Monoclinic MoPt2Se4Te2 from first principles

The starting structure is that of PtSe2 (P-3m1), with 1/3 of the Se replaced by Te and 1/3 of the Pt replaced by Mo in one ordered arrangement.

How was it computed?
The geometry is from rev-vdW-DF2 (VASP, 450 eV cutoff) under symmetry constraints. Single-point runs followed with the hybrid HSE06 (VASP).

Computing times, on virtual CPUs of a shared Intel Xeon server
Method | k-points | One run
rev-vdW-DF2 (VASP) | 8×5×8 | not given
r2SCAN+rVV10 (VASP) | 8×5×8 | not given
HSE06 (VASP) | 4×3×4 | not given
PBEsol+DMFT (w2dynamics) | 10×6×10 | 20 min on 8 CPUs
One run is the wall time to compute the 9-atom cell from scratch, at fixed geometry with those k-points, plus any analysis of its bands, orbitals and charges, which differs between methods. DMFT's k-points and times are for primitive cells, which can have fewer atoms, and one run covers its bands and all the iterations of its loop.

A machine-learned potential finds that this structure, once disturbed, distorts and gains at least 21 meV per atom. The density of states is a broadened average over interpolated bands, and can be 20% or more from the value at the Fermi level itself. The spins were started parallel, and another order may lie lower. A review of the runs doubts the density of states, as the average over energy may be far from the value at the Fermi level itself, and can even change the other way.

Where are the atoms?
The crystal is monoclinic (Cm). Its primitive cell in JSON:
{"lattice_angstrom": [[0.0, 3.7389, 0.0], [0.1134, 0.0, 5.7087], [9.5675, -1.8695, 0.1561]], "species": ["Se", "Se", "Se", "Se", "Mo", "Te", "Te", "Pt", "Pt"], "fractional": [[0.5648, 0.7613, 0.1297], [0.7826, 0.2825, 0.5653], [0.8855, 0.7761, 0.771], [0.2237, 0.6972, 0.4474], [0.3108, 0.9902, 0.6217], [0.4371, 0.2564, 0.8741], [0.1121, 0.2505, 0.2242], [0.0003, 0.9938, 0.0007], [0.683, 0.992, 0.366]]}

What does the calculation predict?
Method | Formation energy (eV/atom) | Spin moment per atom (μB) | Volume per atom (Å³) | Density of states at E_F (states/eV per atom)
rev-vdW-DF2 | −0.279 | 0.07 | 22.68 | 0.50
HSE06 | n/a | 0.17 | n/a | n/a

It has no band gap in rev-vdW-DF2, and the states at the Fermi level are mainly Mo d, Pt d and Se p. Dynamical mean-field theory (PBEsol+DMFT in w2dynamics; U = 3.2 eV and J = 0.53 eV on Mo d; a static U of 3 eV on Se p and 2 eV on Te p) describes the paramagnet at 600 K. Such results depend on U and J, and some true Mott insulators stay metals. The paramagnet is a metal whose quasiparticles are damped, so its mass enhancement is rough. It has a mass enhancement of 1.4 and no large unscreened d moment.